Relaxed structures: InGa2AlSb4

A uniaxial stress strained InGa2AlSb4 along [100]. Positive strain is tensile. Indices refer to the conventional cell of the ordered crystal (Pmm2). On the tetragonal axes of the simpler crystal in which Al and Ga aren't told apart, [100] is of the type <100>. The atoms and the rest of the lattice relaxed, so that the only stress is the imposed one.

InGa2AlSb4 (Pmm2), -0.5% uniaxial strain along [100], relaxed in r2SCAN:
{"group": "Pmm2", "cell": {"a": 4.394, "b": 4.42, "c": 12.53}, "sites": [["Al", "1a", 0, 0, 0.0078], ["Ga", "1a", 0, 0, 0.4915], ["Ga", "1d", 0.5, 0.5, 0.2506], ["In", "1d", 0.5, 0.5, 0.749], ["Sb", "1b", 0, 0.5, 0.3715], ["Sb", "1b", 0, 0.5, 0.8877], ["Sb", "1c", 0.5, 0, 0.1301], ["Sb", "1c", 0.5, 0, 0.6118]]}

InGa2AlSb4 (Pmm2), -0.5% uniaxial strain along [100], relaxed in PBEsol:
{"group": "Pmm2", "cell": {"a": 4.379, "b": 4.406, "c": 12.461}, "sites": [["Al", "1a", 0, 0, 0.0077], ["Ga", "1a", 0, 0, 0.4916], ["Ga", "1d", 0.5, 0.5, 0.2507], ["In", "1d", 0.5, 0.5, 0.7489], ["Sb", "1b", 0, 0.5, 0.3716], ["Sb", "1b", 0, 0.5, 0.8874], ["Sb", "1c", 0.5, 0, 0.1303], ["Sb", "1c", 0.5, 0, 0.6119]]}

InGa2AlSb4 (Pmm2), -1% uniaxial strain along [100], relaxed in r2SCAN:
{"group": "Pmm2", "cell": {"a": 4.372, "b": 4.421, "c": 12.557}, "sites": [["Al", "1a", 0, 0, 0.0076], ["Ga", "1a", 0, 0, 0.4914], ["Ga", "1d", 0.5, 0.5, 0.2505], ["In", "1d", 0.5, 0.5, 0.7488], ["Sb", "1b", 0, 0.5, 0.3716], ["Sb", "1b", 0, 0.5, 0.8879], ["Sb", "1c", 0.5, 0, 0.1303], ["Sb", "1c", 0.5, 0, 0.6119]]}

InGa2AlSb4 (Pmm2), -1% uniaxial strain along [100], relaxed in PBEsol:
{"group": "Pmm2", "cell": {"a": 4.357, "b": 4.407, "c": 12.489}, "sites": [["Al", "1a", 0, 0, 0.0075], ["Ga", "1a", 0, 0, 0.4914], ["Ga", "1d", 0.5, 0.5, 0.2505], ["In", "1d", 0.5, 0.5, 0.7487], ["Sb", "1b", 0, 0.5, 0.3718], ["Sb", "1b", 0, 0.5, 0.8875], ["Sb", "1c", 0.5, 0, 0.1305], ["Sb", "1c", 0.5, 0, 0.6121]]}

InGa2AlSb4 (Pmm2), -1.5% uniaxial strain along [100], relaxed in r2SCAN:
{"group": "Pmm2", "cell": {"a": 4.35, "b": 4.422, "c": 12.585}, "sites": [["Al", "1a", 0, 0, 0.0074], ["Ga", "1a", 0, 0, 0.4912], ["Ga", "1d", 0.5, 0.5, 0.2503], ["In", "1d", 0.5, 0.5, 0.7485], ["Sb", "1b", 0, 0.5, 0.3718], ["Sb", "1b", 0, 0.5, 0.8881], ["Sb", "1c", 0.5, 0, 0.1306], ["Sb", "1c", 0.5, 0, 0.6121]]}

InGa2AlSb4 (Pmm2), -1.5% uniaxial strain along [100], relaxed in PBEsol:
{"group": "Pmm2", "cell": {"a": 4.335, "b": 4.407, "c": 12.518}, "sites": [["Al", "1a", 0, 0, 0.0073], ["Ga", "1a", 0, 0, 0.4913], ["Ga", "1d", 0.5, 0.5, 0.2504], ["In", "1d", 0.5, 0.5, 0.7484], ["Sb", "1b", 0, 0.5, 0.372], ["Sb", "1b", 0, 0.5, 0.8877], ["Sb", "1c", 0.5, 0, 0.1307], ["Sb", "1c", 0.5, 0, 0.6122]]}

InGa2AlSb4 (Pmm2), -1.5% uniaxial strain along [100], other dimensions held, relaxed in r2SCAN:
{"group": "Pmm2", "cell": {"a": 4.35, "b": 4.419, "c": 12.503}, "sites": [["Al", "1a", 0, 0, 0.0075], ["Ga", "1a", 0, 0, 0.4912], ["Ga", "1d", 0.5, 0.5, 0.2503], ["In", "1d", 0.5, 0.5, 0.7485], ["Sb", "1b", 0, 0.5, 0.3718], ["Sb", "1b", 0, 0.5, 0.8881], ["Sb", "1c", 0.5, 0, 0.1306], ["Sb", "1c", 0.5, 0, 0.612]]}

InGa2AlSb4 (Pmm2), -1.5% uniaxial strain along [100], other dimensions held, relaxed in PBEsol:
{"group": "Pmm2", "cell": {"a": 4.335, "b": 4.405, "c": 12.431}, "sites": [["Al", "1a", 0, 0, 0.0073], ["Ga", "1a", 0, 0, 0.4912], ["Ga", "1d", 0.5, 0.5, 0.2504], ["In", "1d", 0.5, 0.5, 0.7484], ["Sb", "1b", 0, 0.5, 0.3719], ["Sb", "1b", 0, 0.5, 0.8878], ["Sb", "1c", 0.5, 0, 0.1307], ["Sb", "1c", 0.5, 0, 0.6122]]}
